Relaxed structures: C6H8N2S2

In C6H8N2S2 at 4.5 GPa, every S atom was replaced by Se or Te. Each began in the structure of C6H8N2S2, and the atoms and the lattice relaxed at 4.5 GPa within its symmetry.

C6H8N2S2 (P21/c), at 4.5 GPa, relaxed in r2SCAN+D3(BJ):
{"group": "P2_1/c", "cell": {"a": 3.545, "b": 8.751, "c": 9.991, "beta": 91.72}, "sites": [["C", "4e", 0.3644, 0.6028, 0.9127], ["C", "4e", 0.3969, 0.1839, 0.9462], ["C", "4e", 0.4472, 0.1528, 0.4745], ["H", "4e", 0.1, 0.1536, 0.9343], ["H", "4e", 0.2467, 0.6823, 0.8401], ["H", "4e", 0.4765, 0.6531, 0.648], ["H", "4e", 0.4771, 0.6174, 0.4725], ["N", "4e", 0.3037, 0.0471, 0.3854], ["S", "4e", 0.0782, 0.0981, 0.2418]]}

C6H8N2S2 (P21/c), at 4.5 GPa, relaxed in rVV10:
{"group": "P2_1/c", "cell": {"a": 3.559, "b": 8.824, "c": 10.023, "beta": 92.1}, "sites": [["C", "4e", 0.3619, 0.6025, 0.9123], ["C", "4e", 0.4048, 0.1839, 0.945], ["C", "4e", 0.4508, 0.1529, 0.4739], ["H", "4e", 0.1085, 0.1523, 0.93], ["H", "4e", 0.2416, 0.6818, 0.8394], ["H", "4e", 0.4609, 0.6532, 0.648], ["H", "4e", 0.4725, 0.6175, 0.4723], ["N", "4e", 0.3047, 0.0474, 0.3843], ["S", "4e", 0.0781, 0.0983, 0.2386]]}

C6H8N2S2 (P21/c), at 4.5 GPa, relaxed in r2SCAN+D3(BJ)-ATM:
{"group": "P2_1/c", "cell": {"a": 3.556, "b": 8.755, "c": 10.015, "beta": 91.75}, "sites": [["C", "4e", 0.3652, 0.6027, 0.9128], ["C", "4e", 0.3956, 0.184, 0.9466], ["C", "4e", 0.4465, 0.1527, 0.4747], ["H", "4e", 0.0994, 0.1541, 0.9343], ["H", "4e", 0.2485, 0.6822, 0.8402], ["H", "4e", 0.4774, 0.6529, 0.6472], ["H", "4e", 0.4799, 0.6176, 0.472], ["N", "4e", 0.304, 0.0471, 0.3856], ["S", "4e", 0.0784, 0.098, 0.2425]]}

C6H8N2S2 (P21/c), at 4.5 GPa, relaxed in HSE06+D3(BJ):
{"group": "P2_1/c", "cell": {"a": 3.548, "b": 8.734, "c": 9.97, "beta": 92.16}, "sites": [["C", "4e", 0.364, 0.6022, 0.9123], ["C", "4e", 0.4004, 0.1842, 0.9455], ["C", "4e", 0.4492, 0.1524, 0.4739], ["H", "4e", 0.1045, 0.1544, 0.9298], ["H", "4e", 0.2464, 0.6819, 0.8393], ["H", "4e", 0.4659, 0.6531, 0.6472], ["H", "4e", 0.4804, 0.6175, 0.4716], ["N", "4e", 0.3067, 0.0473, 0.3849], ["S", "4e", 0.081, 0.0985, 0.2408]]}

C6H8N2Te2 (P21/c), at 4.5 GPa, relaxed in r2SCAN+D3(BJ):
{"group": "P2_1/c", "cell": {"a": 3.147, "b": 11.063, "c": 10.448, "beta": 92.48}, "sites": [["C", "4e", 0.3845, 0.0942, 0.5691], ["C", "4e", 0.4359, 0.7303, 0.1134], ["C", "4e", 0.4707, 0.6101, 0.0535], ["H", "4e", 0.1092, 0.7457, 0.6265], ["H", "4e", 0.2863, 0.1712, 0.625], ["H", "4e", 0.4098, 0.2302, 0.2913], ["H", "4e", 0.4294, 0.1999, 0.9453], ["N", "4e", 0.3561, 0.5142, 0.1212], ["Te", "4e", 0.0056, 0.5274, 0.3728]]}

C6H8N2Te2 (P21/c), at 4.5 GPa, relaxed in rVV10:
{"group": "P2_1/c", "cell": {"a": 3.197, "b": 11.0, "c": 10.544, "beta": 91.78}, "sites": [["C", "4e", 0.3763, 0.0962, 0.5667], ["C", "4e", 0.4596, 0.7311, 0.1191], ["C", "4e", 0.479, 0.6106, 0.0562], ["H", "4e", 0.1399, 0.7413, 0.6362], ["H", "4e", 0.2714, 0.1749, 0.6206], ["H", "4e", 0.3812, 0.2277, 0.2872], ["H", "4e", 0.4011, 0.1985, 0.9391], ["N", "4e", 0.3554, 0.5127, 0.1216], ["Te", "4e", 0.0152, 0.5309, 0.3723]]}

C6H8N2Te2 (P21/c), at 4.5 GPa, relaxed in r2SCAN+D3(BJ)-ATM:
{"group": "P2_1/c", "cell": {"a": 3.152, "b": 11.088, "c": 10.464, "beta": 92.37}, "sites": [["C", "4e", 0.3844, 0.094, 0.569], ["C", "4e", 0.4347, 0.7299, 0.1132], ["C", "4e", 0.4701, 0.6099, 0.0535], ["H", "4e", 0.1082, 0.7463, 0.6262], ["H", "4e", 0.2859, 0.1709, 0.6248], ["H", "4e", 0.412, 0.2298, 0.2916], ["H", "4e", 0.4305, 0.2004, 0.9454], ["N", "4e", 0.3554, 0.5142, 0.121], ["Te", "4e", 0.0065, 0.5272, 0.3729]]}

C6H8N2Te2 (P21/c), at 4.5 GPa, relaxed in HSE06+D3(BJ):
{"group": "P2_1/c", "cell": {"a": 3.12, "b": 10.948, "c": 10.41, "beta": 92.44}, "sites": [["C", "4e", 0.3857, 0.0951, 0.5691], ["C", "4e", 0.4424, 0.7317, 0.1148], ["C", "4e", 0.4734, 0.6106, 0.0543], ["H", "4e", 0.114, 0.743, 0.6284], ["H", "4e", 0.2883, 0.1731, 0.6251], ["H", "4e", 0.4009, 0.2308, 0.2898], ["H", "4e", 0.42, 0.198, 0.944], ["N", "4e", 0.3606, 0.5139, 0.1217], ["Te", "4e", 0.0065, 0.5279, 0.3737]]}
